Trigonal Mo4S3Se3Te2 from first principles

The starting structure is that of MoSe2 (P6_3/mmc), with 1/4 of the Se replaced by Te and 3/8 of the Se replaced by S in one ordered arrangement.

Structure relaxed by PBE+D3(BJ) in the program GPAW. Also run on that structure: the hybrid r2SCANh (VASP). Relaxed separately: the machine-learned potential PET-OMat-S+D3(BJ).

Computing times, on virtual CPUs of a shared server
Method | k-points | One run
PBE+D3(BJ) (GPAW) | 10×10×1 | 2.9 min on 4 CPUs
r2SCAN (VASP) | 10×10×1 | not given
r2SCANh (VASP) | 5×5×1 | not given
PET-OMat-S+D3(BJ) | n/a | under 1 s on 1 CPU
One run is the wall time to compute the 12-atom cell from scratch, at fixed geometry with those k-points, plus any analysis of its bands, orbitals and charges, which differs between methods.

Spin-orbit coupling is left out of the properties listed below, though the crystal holds Te. The formation energy's elemental references include the S8 molecule.

The crystal is trigonal (P3m1). Its primitive cell in extended XYZ format, in Å:
12
Lattice="-1.6377 2.8366 0 -1.6377 -2.8366 0 0 0 25.4446" pbc="T T T"
S -1.638 0.946 17.521
S -1.638 -0.946 20.418
S -1.638 0.946 14.468
Se -1.638 -0.946 11.534
Se -1.638 0.946 4.863
Se -1.638 -0.946 23.615
Mo -1.638 0.946 9.875
Mo -1.638 -0.946 3.202
Mo -1.638 0.946 21.929
Mo -1.638 -0.946 15.996
Te -1.638 -0.946 7.959
Te -1.638 0.946 1.288

At 0 K, PET-OMat-S+D3(BJ) finds no imaginary vibration in a supercell of 48 atoms.

Property | PBE+D3(BJ) | r2SCANh | PET-OMat-S+D3(BJ)
Band gap (eV) | 0.26 | 0.79 | n/a
Formation energy (eV/atom) | −0.669 | n/a | −0.665
Volume per atom (Å³) | 19.70 | n/a | 19.84
Bulk modulus (GPa) | n/a | n/a | 55